Monoclinic SiSeBr2 from first principles

This crystal was built from SiTeBr2 (C2/m; itself made from BiI by substitution) by replacing Te by Se.

Structure relaxed by rVV10 in our DFT code.

Computing times, on virtual CPUs of a shared Intel Xeon (Granite Rapids) server
Method | k-points | One run
rVV10 (our DFT code) | 11×11×4 | 4.7 min on 1 CPU
r2SCAN (our DFT code) | 11×11×4 | 1.7 min on 2 CPUs
One run is the wall time to compute the 8-atom cell from scratch, at fixed geometry with those k-points, plus any analysis of its bands, orbitals and charges, which differs between methods.

A machine-learned potential finds that this structure, once disturbed, distorts and gains at least 63 meV per atom. The density of states is a broadened average over interpolated bands, and can be 20% or more from the value at the Fermi level itself. The formation energy's elemental references include the Br2 molecule. The geometry comes from the rVV10 functional, which tends to make lattice constants too large, by up to about 3%.

data_SiSeBr2
_symmetry_space_group_name_H-M 'C2/m'
_symmetry_Int_Tables_number 12
_cell_length_a 14.895
_cell_length_b 3.35
_cell_length_c 9.645
_cell_angle_alpha 90
_cell_angle_beta 116.08
_cell_angle_gamma 90
loop_
_atom_site_label
_atom_site_fract_x
_atom_site_fract_y
_atom_site_fract_z
Si1 0.1916 0 0.0172
Br1 0.4428 0 0.1313
Br2 0.092 0 0.5596
Se1 0.1988 0 0.2565

Property | rVV10
Formation energy (eV/atom) | −0.246
Volume per atom (Å³) | 27.02
Density of states at E_F (states/eV per atom) | 0.28

It has no band gap in rVV10, and the states at the Fermi level are mainly Br p and Se p. Local-orbital LDA in the program CP2K disagrees on the volume per atom, giving 24.94 Å³.